Monoclinic Ir2O2BrCl3 from first principles

This crystal was derived from OsOCl2 (Immm) by replacing 25% of the Cl by Br in an ordered pattern, then replacing Os by Ir.

Method
r2SCAN+rVV10: meta-GGA DFT (VASP), gave the structure
rev-vdW-DF2: plane-wave DFT (VASP), relaxed for itself
BEEF-vdW: plane-wave DFT (VASP), at the r2SCAN+rVV10 geometry

Computing times, on virtual CPUs of a shared Intel Xeon server
Method | k-points | One run
r2SCAN+rVV10 (VASP) | 8×8×8 | 2.9 min on 16 CPUs
rev-vdW-DF2 (VASP) | 8×8×8 | 2.2 min on 8 CPUs
BEEF-vdW (VASP) | 8×8×8 | 7.8 min on 2 CPUs
HSE06 (VASP) | 5×4×5 | 41 min on 16 CPUs
One run is the wall time to compute the 8-atom cell from scratch, at fixed geometry with those k-points, plus any analysis of its bands, orbitals and charges, which differs between methods.

A machine-learned potential finds that this structure, once disturbed, distorts and gains at least 7 meV per atom. The formation energy's elemental references include the Br2 molecule. BEEF-vdW is a GGA with nonlocal correlation for dispersion forces, fitted with surface chemistry in mind. The density of states is a broadened average over interpolated bands, and can be 20% or more from the value at the Fermi level itself.

Structure
Monoclinic, C2 (No. 5), with a = 5.207 Å, b = 11.130 Å, c = 5.211 Å, β = 93.2°
O 2b (0, 0.2460, 1/2), 2a (0, 0.7462, 0)
Br 2b (0, 0.9034, 1/2)
Cl 2a (0, 0.3896, 0), 2b (0, 0.6101, 1/2), 2a (0, 0.1051, 0)
Ir 4c (0.249, 0.2499, 0.249)

Properties
Property | r2SCAN+rVV10 | rev-vdW-DF2 | BEEF-vdW
Formation energy (eV/atom) | −0.603 | −0.565 | n/a
Volume per atom (Å³) | 18.85 | 19.17 | n/a
Density of states at E_F (states/eV per atom) | 0.55 | 0.68 | 0.64

It has no band gap in r2SCAN+rVV10, and the states at the Fermi level are mainly Ir d and O p.